Crystal record: Li4Ru3NiO8 (R-3m)

This crystal was modelled from Li4Fe3NiO8 (R-3m) by replacing Fe by Ru.

Method
We optimised the atoms and lattice with plane-wave PBEsol in VASP, keeping the symmetry. We then ran LDA (Quantum ESPRESSO) on the result. For comparison we relaxed it with the machine-learned potential PET-OMat-S and r2SCAN (GPAW).

Computing times, on virtual CPUs of a shared server
Method | k-points | One run
PBEsol (VASP) | 6×6×6 | not given
LDA (Quantum ESPRESSO) | 6×6×6 | 84 s on 16 CPUs
r2SCAN (GPAW) | 6×6×6 | not given
r2SCAN (VASP) | 6×6×6 | not given
PET-OMat-S | n/a | under 1 s on 1 CPU
One run is the wall time to compute the 16-atom cell from scratch, at fixed geometry with those k-points, plus any analysis of its bands, orbitals and charges, which differs between methods.

The density of states is a broadened average over interpolated bands, and can be 20% or more from the value at the Fermi level itself. PBEsol often misses the gap of magnetic compounds like this one. Bulk Li4Ru3NiO8 was computed with parallel spins. At its relaxed geometry under PBEsol, the lower of two antiparallel starts ends within 15 meV per magnetic atom, so the true order is left open.

Properties
Property | Method and value
Formation energy (eV/atom) | PBEsol gives −1.340
Spin moment per atom (μB) | PBEsol gives 0.37, r2SCAN gives 0.37, LDA gives 0.34
Volume per atom (Å³) | PBEsol gives 8.98, PET-OMat-S gives 9.29, r2SCAN gives 9.21
Bulk modulus (GPa) | PET-OMat-S gives 109
Density of states within 0.4 eV of E_F (states/eV per atom) | PBEsol gives 0.46, r2SCAN gives 0.30, LDA gives 0.56

It has no band gap in PBEsol, and the states at the Fermi level are mainly Ru d.

Stability
At 0 K, PET-OMat-S finds it unstable, with imaginary vibration at the zone centre (down to 130i cm⁻¹).

Structure
Trigonal, R-3m (No. 166, hexagonal axes), with a = 5.822 Å, c = 14.683 Å
Li 3b (0, 0, 1/2), 9d (0, 1/2, 1/2)
O 6c (0, 0, 0.2513), 18h (0.1679, 0.3359, 0.0795)
Ru 9e (0, 1/2, 0)
Ni 3a (0, 0, 0)